Relaxed structures: TaNb8

Films of TaNb8 with (100) faces were cut to different thicknesses. Each has the bulk's composition, and bare surfaces. The in-plane lattice was held at the bulk's, and all atoms relaxed.

The (100) surface of TaNb8 (I4/mmm), 4.9 Å film, relaxed in r2SCAN:
9
Lattice="9.914 0 0 0 3.299 0 0 0 16.2877" pbc="T T F"
Nb 0 0 6.713
Nb 3.298 0 6.702
Nb 6.616 0 6.702
Nb 1.657 1.65 8.144
Ta 4.957 1.65 8.144
Nb 8.257 1.65 8.144
Nb 0 0 9.574
Nb 3.298 0 9.586
Nb 6.616 0 9.586

The (100) surface of TaNb8 (I4/mmm), 4.9 Å film, relaxed in PBEsol:
9
Lattice="9.8207 0 0 0 3.2704 0 0 0 16.2877" pbc="T T F"
Nb 0 0 6.717
Nb 3.264 0 6.706
Nb 6.556 0 6.706
Nb 1.64 1.635 8.144
Ta 4.91 1.635 8.144
Nb 8.181 1.635 8.144
Nb 0 0 9.571
Nb 3.264 0 9.582
Nb 6.556 0 9.582

The (100) surface of TaNb8 (I4/mmm), 9.8 Å film, relaxed in r2SCAN:
18
Lattice="9.914 0 0 0 3.299 0 0 0 21.1983" pbc="T T F"
Nb 3.314 0 6.639
Nb 6.6 0 6.639
Nb 0 0 6.662
Nb 1.66 1.65 8.103
Ta 4.957 1.65 8.122
Nb 8.254 1.65 8.103
Nb 0 0 9.731
Nb 3.297 0 9.737
Nb 6.617 0 9.737
Nb 1.66 1.65 11.462
Nb 4.957 1.65 11.468
Nb 8.254 1.65 11.462
Ta 0 0 13.076
Nb 3.297 0 13.095
Nb 6.617 0 13.095
Nb 4.957 1.65 14.537
Nb 1.643 1.65 14.56
Nb 8.271 1.65 14.56

The (100) surface of TaNb8 (I4/mmm), 9.8 Å film, relaxed in PBEsol:
18
Lattice="9.8207 0 0 0 3.2704 0 0 0 21.1983" pbc="T T F"
Nb 0 0 6.686
Nb 3.28 0 6.661
Nb 6.541 0 6.661
Nb 1.644 1.635 8.127
Ta 4.91 1.635 8.141
Nb 8.177 1.635 8.127
Nb 0 0 9.738
Nb 3.267 0 9.742
Nb 6.554 0 9.742
Nb 1.643 1.635 11.456
Nb 4.91 1.635 11.46
Nb 8.177 1.635 11.456
Ta 0 0 13.057
Nb 3.267 0 13.072
Nb 6.554 0 13.072
Nb 1.63 1.635 14.537
Nb 4.91 1.635 14.512
Nb 8.19 1.635 14.537

The (100) surface of TaNb8 (I4/mmm), 14.7 Å film, relaxed in r2SCAN:
27
Lattice="9.914 0 0 0 3.299 0 0 0 26.1088" pbc="T T F"
Nb 0 0 6.644
Nb 3.312 0 6.619
Nb 6.602 0 6.619
Nb 1.66 1.65 8.074
Ta 4.957 1.65 8.091
Nb 8.254 1.65 8.074
Nb 0 0 9.719
Nb 3.297 0 9.721
Nb 6.617 0 9.721
Nb 1.658 1.65 11.427
Nb 4.957 1.65 11.431
Nb 8.256 1.65 11.427
Ta 0 0 13.054
Nb 3.297 0 13.054
Nb 6.617 0 13.054
Nb 1.658 1.65 14.682
Nb 4.957 1.65 14.678
Nb 8.256 1.65 14.682
Nb 0 0 16.389
Nb 3.297 0 16.388
Nb 6.617 0 16.388
Nb 1.66 1.65 18.035
Ta 4.957 1.65 18.018
Nb 8.254 1.65 18.035
Nb 0 0 19.465
Nb 3.312 0 19.49
Nb 6.602 0 19.49

The (100) surface of TaNb8 (I4/mmm), 14.7 Å film, relaxed in PBEsol:
27
Lattice="9.8207 0 0 0 3.2704 0 0 0 26.1088" pbc="T T F"
Nb 0 0 6.683
Nb 3.277 0 6.657
Nb 6.544 0 6.657
Nb 1.643 1.635 8.119
Ta 4.91 1.635 8.13
Nb 8.177 1.635 8.119
Nb 0 0 9.746
Nb 3.267 0 9.746
Nb 6.554 0 9.746
Nb 1.642 1.635 11.441
Nb 4.91 1.635 11.444
Nb 8.178 1.635 11.441
Ta 0 0 13.054
Nb 3.267 0 13.054
Nb 6.554 0 13.054
Nb 1.642 1.635 14.668
Nb 4.91 1.635 14.664
Nb 8.178 1.635 14.668
Nb 0 0 16.363
Nb 3.267 0 16.363
Nb 6.554 0 16.363
Nb 1.643 1.635 17.99
Ta 4.91 1.635 17.979
Nb 8.177 1.635 17.99
Nb 0 0 19.425
Nb 3.277 0 19.452
Nb 6.544 0 19.452

The (100) surface of TaNb8 (I4/mmm), 19.6 Å film, relaxed in r2SCAN:
36
Lattice="9.914 0 0 0 3.299 0 0 0 31.0193" pbc="T T F"
Nb 0 0 6.614
Nb 3.316 0 6.586
Nb 6.598 0 6.586
Nb 1.66 1.65 8.039
Nb 8.254 1.65 8.039
Ta 4.957 1.65 8.059
Nb 0 0 9.688
Nb 3.297 0 9.691
Nb 6.617 0 9.691
Nb 1.659 1.65 11.393
Nb 4.957 1.65 11.4
Nb 8.255 1.65 11.393
Ta 0 0 13.01
Nb 3.295 0 13.017
Nb 6.619 0 13.017
Nb 1.654 1.65 14.672
Nb 4.957 1.65 14.677
Nb 8.26 1.65 14.672
Nb 0 0 16.342
Nb 3.303 0 16.348
Nb 6.611 0 16.348
Nb 1.662 1.65 18.003
Ta 4.957 1.65 18.009
Nb 8.252 1.65 18.003
Nb 0 0 19.62
Nb 3.298 0 19.627
Nb 6.616 0 19.627
Nb 1.66 1.65 21.329
Nb 4.957 1.65 21.331
Nb 8.254 1.65 21.329
Ta 0 0 22.96
Nb 3.297 0 22.98
Nb 6.617 0 22.98
Nb 1.641 1.65 24.433
Nb 4.957 1.65 24.405
Nb 8.273 1.65 24.433

The (100) surface of TaNb8 (I4/mmm), 19.6 Å film, relaxed in PBEsol:
36
Lattice="9.8207 0 0 0 3.2704 0 0 0 31.0193" pbc="T T F"
Nb 0 0 6.682
Nb 3.277 0 6.657
Nb 6.544 0 6.657
Nb 1.643 1.635 8.112
Ta 4.91 1.635 8.126
Nb 8.178 1.635 8.112
Nb 0 0 9.745
Nb 3.268 0 9.746
Nb 6.553 0 9.746
Nb 1.643 1.635 11.429
Nb 4.91 1.635 11.435
Nb 8.178 1.635 11.429
Ta 0 0 13.035
Nb 3.265 0 13.039
Nb 6.555 0 13.039
Nb 1.639 1.635 14.68
Nb 4.91 1.635 14.682
Nb 8.182 1.635 14.68
Nb 0 0 16.337
Nb 3.271 0 16.339
Nb 6.55 0 16.339
Nb 1.645 1.635 17.98
Ta 4.91 1.635 17.984
Nb 8.176 1.635 17.98
Nb 0 0 19.584
Nb 3.267 0 19.59
Nb 6.553 0 19.59
Nb 1.643 1.635 21.274
Nb 4.91 1.635 21.275
Nb 8.178 1.635 21.274
Ta 0 0 22.893
Nb 3.267 0 22.907
Nb 6.553 0 22.907
Nb 4.91 1.635 24.337
Nb 1.633 1.635 24.362
Nb 8.187 1.635 24.362
